Crystal record: AgNaSn2F6 (R3)

This crystal was built from KNaSn2Cl6 (R3) by replacing K by Ag, then replacing Cl by F.

Our DFT code relaxed the cell in HSE06, with our DFT code's soft PAW datasets, plane waves to 420 eV, Gaussian smearing of 0.02 eV, and energies, forces and stresses corrected to twice the k-points along each axis by r2SCAN's change. That geometry also served for r2SCAN+D3(BJ) (VASP). A copy was also relaxed with r2SCAN (our DFT code) and the machine-learned potential SevenNet-0.

Computing times, on virtual CPUs of a shared AMD EPYC server
Method | k-points | One run
HSE06 (our DFT code) | 4×4×4 | 67 s on 2 CPUs
r2SCAN (our DFT code) | 6×6×6 | 82 s on 1 CPU
r2SCAN+D3(BJ) (VASP) | 6×6×6 | not given
SCAN+rVV10 (VASP) | 6×6×6 | not given
HSE06+BSE (VASP) | 5×5×5 | not given
SevenNet-0 | n/a | under 1 s on 1 CPU
One run is the wall time to compute the 10-atom cell from scratch, at fixed geometry with those k-points, plus any analysis of its bands, orbitals and charges, which differs between methods. Semilocal runs correct the energies, forces and stresses of HSE06 (our DFT code) for a coarse k-mesh, and a single run's time leaves them out. The time of a method with +BSE in its name includes its semilocal bands and screening, but not the run whose gap it borrows.

The cell's proportions changed by 30% as it relaxed.

Band gap (eV): HSE06 gives 4.22, r2SCAN gives 3.45, r2SCAN+D3(BJ) gives 3.39
Formation energy (eV/atom): HSE06 gives −2.176, r2SCAN gives −2.290, SevenNet-0 gives −2.101
Volume per atom (Å³): HSE06 gives 16.28, r2SCAN gives 15.45, SevenNet-0 gives 16.43
Bulk modulus (GPa): SevenNet-0 gives 19
Harmonic-mean electron mass (m_e): r2SCAN gives 0.753
Harmonic-mean hole mass (m_e): r2SCAN gives 2.39

In HSE06 the gap is indirect. Excitons were added by the Bethe-Salpeter equation (HSE06+BSE, in VASP), on r2SCAN bands moved rigidly to the gap of HSE06. In tests, such excitons' binding energies lay 10 to 90% above those of published calculations. The ions are held still. In a polar crystal their screening weakens the real binding, at times severalfold if it is well under 1 eV. The equation's k-mesh and limited bands can put its refractive index 5% off, or 10% near the absorption edge. HSE06's gap is often 1 to 3 eV too narrow in a wide-gap crystal, and about 1 eV in a thin film, which puts the excitons too low by as much, and an index up to 15% too high. In HSE06+BSE, the lowest direct exciton's binding energy is 1.48 eV, the lowest bright exciton's energy is 2.93 eV and the mean refractive index at 589 nm is 2.01. The binding energy counts from the smallest direct gap, and that exciton is bright.

At 0 K, HSE06 finds no imaginary vibration at the zone centre, though PBEsol in our DFT code finds almost no stiffness against one strain.

The crystal is trigonal (R3). Its primitive cell in extended XYZ format, in Å:
10
Lattice="3.2981 1.9042 4.3197 -3.2981 1.9042 4.3197 0 -3.8084 4.3197" pbc="T T T"
Na 0 0 6.357
F -1.536 -0.058 8.252
F 0.718 1.359 8.252
F 0.818 -1.301 8.252
F 2.234 0.658 5.834
F -0.547 -2.264 5.834
F -1.687 1.606 5.834
Ag 0 0 12.329
Sn 0 0 9.582
Sn 0 0 2.823

Na has 6 F at 2.39 to 2.44 Å.